Crystal record: Pt2AgRhAl8 (I4/mmm)

Pt2AgRhAl8 was derived from PtCuAl4 (P4/mmm; itself made from Al2Cu by substitution) by replacing Cu by Rh, then replacing 50% of the Rh by Ag in an ordered pattern.

GPAW relaxed the cell in PBEsol, with GPAW's PBE PAW data sets, plane waves to 500 eV, Gaussian smearing of 0.1 eV. A copy was also relaxed with the machine-learned potential PET-MAD-S 1.6.

Computing times, on virtual CPUs of a shared server
Method | k-points | One run
PBEsol (GPAW) | 6×6×6 | 2.5 min on 2 CPUs
LAK (VASP) | 6×6×6 | not given
PET-MAD-S 1.6 | n/a | under 1 s on 1 CPU
One run is the wall time to compute the 12-atom cell from scratch, at fixed geometry with those k-points, plus any analysis of its bands, orbitals and charges, which differs between methods.

A machine-learned potential finds that this structure, once disturbed, distorts and gains at least 70 meV per atom. The density of states is a broadened average over interpolated bands, and can be 20% or more from the value at the Fermi level itself.

The crystal is tetragonal (I4/mmm). Its primitive cell in extended XYZ format, in Å:
12
Lattice="-4.2678 0 -4.2678 -4.2678 0 4.2678 4.2678 5.8092 0" pbc="T T T"
Al -6.325 1.476 0
Al -2.211 1.476 0
Al -4.268 1.476 2.057
Al -4.268 1.476 -2.057
Al 2.057 4.334 0
Al -2.057 4.334 0
Al 0 4.334 -2.057
Al 0 4.334 2.057
Ag 0 0 0
Rh -4.268 0 0
Pt 0 2.769 0
Pt -4.268 3.04 0

Method | Formation energy (eV/atom) | Volume per atom (Å³) | Density of states within 0.4 eV of E_F (states/eV per atom)
PBEsol | −0.416 | 17.63 | 0.46
PET-MAD-S 1.6 | −0.505 | 17.58 | n/a

It has no band gap in PBEsol, and the states at the Fermi level are mainly Pt d, Rh d and Al p.

At 0 K, PET-MAD-S 1.6 finds it unstable, with imaginary vibration at the zone centre (down to 145i cm⁻¹).